Relaxed structures: ZnS

One point defect at a time was put into ZnS: S vacancy (site 2 of 2); Zn vacancy (site 2 of 2); Cu interstitial. The perfect cell has 32 atoms. Its lattice was held, and the atoms relaxed.

A neutral Zn vacancy (site 2 of 2) in ZnS (P63mc), 32-atom cell, spin-polarized, relaxed in PBEsol (VASP):
{"group": "P3m1", "cell": {"a": 7.575, "c": 12.404}, "sites": [["S", "1a", 0, 0, 0.1883], ["S", "1a", 0, 0, 0.678], ["S", "1b", "1/3", "2/3", 0.9371], ["S", "1c", "2/3", "1/3", 0.4391], ["S", "3d", 0.0004, 0.5002, 0.1877], ["S", "3d", 0.1635, 0.3271, 0.4398], ["S", "3d", 0.3327, 0.1664, 0.9368], ["S", "3d", 0.5007, 0.0013, 0.6868], ["Zn", "1a", 0, 0, 0.0012], ["Zn", "1b", "1/3", "2/3", 0.748], ["Zn", "1c", "2/3", "1/3", 0.252], ["Zn", "3d", 0.0067, 0.5033, 0.4983], ["Zn", "3d", 0.1669, 0.3339, 0.2556], ["Zn", "3d", 0.3229, 0.1614, 0.747], ["Zn", "3d", 0.5002, 0.0004, 0.0001]]}

A neutral Cu interstitial in ZnS (P63mc), 32-atom cell, relaxed in PBEsol (VASP):
{"group": "P3m1", "cell": {"a": 7.575, "c": 12.404}, "sites": [["Cu", "1c", "2/3", "1/3", 0.1279], ["S", "1a", 0, 0, 0.4512], ["S", "1b", "1/3", "2/3", 0.1905], ["S", "1b", "1/3", "2/3", 0.6901], ["S", "1c", "2/3", "1/3", 0.9338], ["S", "3d", 0.1673, 0.3346, 0.9405], ["S", "3d", 0.3244, 0.1622, 0.1917], ["S", "3d", 0.3316, 0.1658, 0.6909], ["S", "3d", 0.5002, 0.0005, 0.4414], ["Zn", "1a", 0, 0, 0.2672], ["Zn", "1b", "1/3", "2/3", 0.0039], ["Zn", "1b", "1/3", "2/3", 0.5034], ["Zn", "1c", "2/3", "1/3", 0.7451], ["Zn", "3d", 0.0023, 0.5011, 0.255], ["Zn", "3d", 0.1672, 0.3344, 0.753], ["Zn", "3d", 0.33, 0.165, 0.0014], ["Zn", "3d", 0.3357, 0.1679, 0.5051]]}
